Orthorhombic Gd3Pd2Si3 from first principles

The starting structure is that of Tm3Ru2Ge3 (Cmcm), with Tm replaced by Gd, Ge replaced by Si, and Ru replaced by Pd.

Method
VASP relaxed the atoms and the lattice in PBE+U, with PBE PAW potentials (Si, Pd, Gd), a 520 eV cutoff, Gaussian smearing of 0.1 eV, U = 6 eV on Gd f and 7×7×2 k-points along the computed cell's own vectors. The spins are collinear and spin–orbit coupling is left out, so no moment has an orbital part. An atom's moment is the part within a sphere round it, so the atoms' moments needn't add up to the cell's. In a test, a search of spin orders like the one below ended with antiparallel spins for three in four known antiferromagnets, and with parallel ones for seven in eight ferromagnets.

Computing times, on virtual CPUs of a shared Intel Xeon server
Method | k-points | Work | Runs | Total CPU time
PBE+U (VASP) | 7×7×2 | 1 cell of 16 atoms, relaxed | 9 | 47 h
A total includes any relaxation, mostly from another method's geometry, and further runs for band edges, spin states, other properties or references, whose cells and meshes can differ.

The PBE+U formation energy is against the pure elements, each relaxed by the same method, and has no fitted corrections. In a test on known compounds, such values lay typically 0.05 eV per atom from measured enthalpies, and over 0.18 in one case of ten. It doesn't show whether the crystal is stable against other compounds.

Structure
The crystal is orthorhombic (Cmcm). Its 16-atom cell in fractional coordinates:
a, b, c = 5.726, 5.726, 14.253 Å; α, β, γ = 90°, 90°, 136.1°
Si 0.605 0.395 0.9618
Si 0.395 0.605 0.0382
Si 0.605 0.395 0.5382
Si 0.395 0.605 0.4618
Si 0.3344 0.6656 0.75
Si 0.6656 0.3344 0.25
Pd 0.7934 0.2066 0.4095
Pd 0.2066 0.7934 0.5905
Pd 0.7934 0.2066 0.0905
Pd 0.2066 0.7934 0.9095
Gd 0.9142 0.0858 0.8867
Gd 0.0858 0.9142 0.1133
Gd 0.9142 0.0858 0.6133
Gd 0.0858 0.9142 0.3867
Gd 0.634 0.366 0.75
Gd 0.366 0.634 0.25

Spin moments in μB, in the same order of atoms:
PBE+U: −0.01 0.01 −0.01 0.01 −0.05 0.05 0.02 −0.02 0.02 −0.02 6.94 −6.94 6.94 −6.94 6.97 −6.97

Results
Net spin moment of the 16-atom cell: PBE+U gives 0.00 μB
Formation energy: PBE+U gives −0.896 eV/atom
Volume: PBE+U gives 20.25 Å³ per atom

In PBE+U the state given has antiparallel spins that cancel, and no gap or one of under 0.1 eV. Its spins started with sizes of 7 μB on Gd. The crystal was first relaxed from a start with parallel spins, and two other patterns of signs were then tried at that geometry. The lower lay 2 meV per atom of Gd below the first state, so it was relaxed in its turn and is the one given. The first had parallel spins, with a net moment of 43.86 μB for this cell. So small a difference leaves the true order open. The relaxation kept the symmetry of the atoms and their starting spins. Any distortions of under 0.02 Å were then averaged out.